Crystal record: EuSr2WO6 (P21/c)

The starting structure is Materials Project mp-1519604.

VASP relaxed the atoms and the lattice in PBE+U, with PBE PAW potentials (O, Sr_sv, Eu, W_sv), a 520 eV cutoff, Gaussian smearing of 0.05 eV, U = 6.2 eV on W d, U = 6 eV on Eu f and 5×4×3 k-points along the computed cell's own vectors. The spins are collinear and spin–orbit coupling is left out, so no moment has an orbital part. An atom's moment is the part within a sphere round it, so the atoms' moments needn't add up to the cell's. In a test, a search of spin orders like the one below ended with antiparallel spins for three in four known antiferromagnets, and with parallel ones for seven in eight ferromagnets.

Computing times, on virtual CPUs of a shared server
Method | k-points | Work | Runs | Total CPU time
PBE+U (VASP) | 5×4×3 | 1 cell of 20 atoms, relaxed | 4 | 6.7 h
A total includes any relaxation, mostly from another method's geometry, and further runs for band edges, spin states, other properties or references, whose cells and meshes can differ.

The PBE+U formation energy is against the pure elements, each relaxed by the same method but with no U on W. It includes the fitted corrections of Wang et al. (2021) that the Materials Project uses: −0.687 eV for each O and −4.438 eV for each W. In a test on known compounds, such values lay typically 0.05 eV per atom from measured enthalpies, and over 0.18 in one case of ten. It doesn't show whether the crystal is stable against other compounds.

The crystal is monoclinic (P21/c). Its 20-atom cell in POSCAR format:
EuSr2WO6
1.0
5.8984 0 -0.019
0 6.1278 0
-5.8573 0 8.4814
O Sr Eu W
12 4 2 2
Direct
0.2762 0.8245 0.0461
0.7238 0.3245 0.4539
0.7238 0.1755 0.9539
0.2762 0.6755 0.5461
0.3968 0.2644 0.0647
0.6032 0.7644 0.4353
0.6032 0.7356 0.9353
0.3968 0.2356 0.5647
0.1784 0.0467 0.7817
0.8216 0.5467 0.7183
0.8216 0.9533 0.2183
0.1784 0.4533 0.2817
0.2595 0.4501 0.7457
0.7405 0.9501 0.7543
0.7405 0.5499 0.2543
0.2595 0.0499 0.2457
0 0.5 0
0 0 0.5
0.5 0 0
0.5 0.5 0.5

Spin moments in μB, in the same order of atoms:
PBE+U: −0.01 −0.01 −0.01 −0.01 −0.01 −0.01 −0.01 −0.01 −0.01 −0.01 −0.01 −0.01 0.00 0.00 0.00 0.00 6.70 6.70 0.05 0.05

Property | Method and value
Net spin moment of the 20-atom cell | PBE+U gives 14.00 μB
Formation energy | PBE+U gives −2.993 eV/atom
Volume | PBE+U gives 15.29 Å³ per atom

In PBE+U the state given has parallel spins, and a gap at the computed k-points. Its spins started with sizes of 7 μB on Eu and 0.6 μB on W. The crystal was first relaxed from a start with parallel spins, and one other pattern of signs was then tried at that geometry. The first state is the one given. The other had antiparallel spins that cancel, and lay within 1 meV per atom of Eu of it, above or below. So small a difference leaves the true order open. The relaxation kept the symmetry of the atoms and their starting spins. Any distortions of under 0.02 Å were then averaged out.